Relaxed structures: ZrRuP

Films of ZrRuP with (001) faces were cut to different thicknesses. Each has the bulk's composition, and bare surfaces. Indices refer to the conventional cell of the ordered crystal (Pnma). The in-plane lattice was held at the bulk's, and all atoms relaxed.

ZrRuP (Pnma), relaxed in r2SCAN+rVV10:
{"group": "Pnma", "cell": {"a": 6.434, "b": 3.871, "c": 7.302}, "sites": [["P", "4c", 0.2243, 0.25, 0.3794], ["Ru", "4c", 0.1506, 0.75, 0.561], ["Zr", "4c", 0.0212, 0.75, 0.1818]]}

The (001) surface of ZrRuP (Pnma), 3.6 Å film, relaxed in PBEsol:
6
Lattice="6.3997 0 0 0 3.852 0 0 0 15.6372" pbc="T T F"
Zr 3.4 2.889 6.633
P 1.407 0.963 6.912
Ru 5.372 0.963 7.569
Ru 1.028 2.889 8.068
P 4.993 2.889 8.725
Zr 2.999 0.963 9.004

The (001) surface of ZrRuP (Pnma), 3.6 Å film, relaxed in r2SCAN+rVV10:
6
Lattice="6.4333 0 0 0 3.8716 0 0 0 15.6372" pbc="T T F"
Zr 3.414 2.904 6.62
P 1.408 0.968 6.915
Ru 5.385 0.968 7.561
Ru 1.048 2.904 8.076
P 5.025 2.904 8.722
Zr 3.019 0.968 9.017

The (001) surface of ZrRuP (Pnma), 7.3 Å film, relaxed in PBEsol:
12
Lattice="6.3997 0 0 0 3.852 0 0 0 19.2771" pbc="T T F"
Zr 3.361 2.889 6.621
P 1.414 0.963 6.969
Ru 5.37 0.963 7.465
Ru 0.991 2.889 8.263
P 4.984 2.889 8.713
Zr 3.08 0.963 9.101
Zr 6.28 0.963 10.176
P 1.784 2.889 10.564
Ru 4.19 2.889 11.014
Ru 2.17 0.963 11.812
P 4.613 0.963 12.308
Zr 0.161 2.889 12.656

The (001) surface of ZrRuP (Pnma), 7.3 Å film, relaxed in r2SCAN+rVV10:
12
Lattice="6.4333 0 0 0 3.8716 0 0 0 19.2771" pbc="T T F"
Zr 3.377 2.904 6.59
P 1.412 0.968 6.946
Ru 5.381 0.968 7.446
Ru 1.009 2.904 8.285
P 5.024 2.904 8.7
Zr 3.096 0.968 9.097
Zr 6.313 0.968 10.18
P 1.808 2.904 10.577
Ru 4.226 2.904 10.992
Ru 2.165 0.968 11.832
P 4.628 0.968 12.331
Zr 0.16 2.904 12.687

The (001) surface of ZrRuP (Pnma), 10.9 Å film, relaxed in PBEsol:
18
Lattice="6.3997 0 0 0 3.852 0 0 0 22.9171" pbc="T T F"
Zr 3.385 2.889 6.611
P 1.463 0.963 6.964
Ru 5.401 0.963 7.475
Ru 1.007 2.889 8.216
P 5.002 2.889 8.704
Zr 3.093 0.963 9.14
Zr 6.265 0.963 10.196
P 1.762 2.889 10.556
Ru 4.18 2.889 10.998
Ru 2.22 0.963 11.919
P 4.638 0.963 12.361
Zr 0.135 2.889 12.721
Zr 3.306 2.889 13.777
P 1.397 0.963 14.213
Ru 5.393 0.963 14.701
Ru 0.999 2.889 15.442
P 4.937 2.889 15.953
Zr 3.015 0.963 16.306

The (001) surface of ZrRuP (Pnma), 10.9 Å film, relaxed in r2SCAN+rVV10:
18
Lattice="6.4333 0 0 0 3.8716 0 0 0 22.9171" pbc="T T F"
Zr 3.404 2.904 6.575
P 1.462 0.968 6.941
Ru 5.414 0.968 7.457
Ru 1.025 2.904 8.216
P 5.039 2.904 8.682
Zr 3.11 0.968 9.131
Zr 6.296 0.968 10.19
P 1.773 2.904 10.553
Ru 4.212 2.904 10.985
Ru 2.222 0.968 11.932
P 4.66 0.968 12.364
Zr 0.137 2.904 12.727
Zr 3.323 2.904 13.786
P 1.394 0.968 14.235
Ru 5.409 0.968 14.701
Ru 1.019 2.904 15.461
P 4.971 2.904 15.977
Zr 3.029 0.968 16.342

The (001) surface of ZrRuP (Pnma), 14.6 Å film, relaxed in PBEsol:
24
Lattice="6.3997 0 0 0 3.852 0 0 0 26.5571" pbc="T T F"
Zr 3.366 2.889 6.609
P 1.452 0.963 6.972
Ru 5.391 0.963 7.474
Ru 0.989 2.889 8.222
P 4.987 2.889 8.704
Zr 3.081 0.963 9.137
Zr 6.255 0.963 10.184
P 1.745 2.889 10.567
Ru 4.166 2.889 11.002
Ru 2.224 0.963 11.897
P 4.618 0.963 12.349
Zr 0.123 2.889 12.769
Zr 3.323 2.889 13.788
P 1.418 0.963 14.208
Ru 5.424 0.963 14.66
Ru 0.966 2.889 15.555
P 4.945 2.889 15.991
Zr 3.055 0.963 16.373
Zr 6.281 0.963 17.42
P 1.787 2.889 17.853
Ru 4.189 2.889 18.335
Ru 2.191 0.963 19.084
P 4.652 0.963 19.585
Zr 0.166 2.889 19.948

The (001) surface of ZrRuP (Pnma), 14.6 Å film, relaxed in r2SCAN+rVV10:
24
Lattice="6.4333 0 0 0 3.8716 0 0 0 26.5571" pbc="T T F"
Zr 3.386 2.904 6.568
P 1.452 0.968 6.944
Ru 5.405 0.968 7.451
Ru 1.007 2.904 8.214
P 5.023 2.904 8.677
Zr 3.099 0.968 9.123
Zr 6.285 0.968 10.174
P 1.755 2.904 10.559
Ru 4.195 2.904 10.985
Ru 2.229 0.968 11.895
P 4.641 0.968 12.341
Zr 0.122 2.904 12.773
Zr 3.339 2.904 13.784
P 1.424 0.968 14.216
Ru 5.445 0.968 14.663
Ru 0.979 2.904 15.572
P 4.971 2.904 15.999
Zr 3.069 0.968 16.383
Zr 6.316 0.968 17.434
P 1.806 2.904 17.88
Ru 4.224 2.904 18.343
Ru 2.188 0.968 19.106
P 4.669 0.968 19.613
Zr 0.17 2.904 19.989
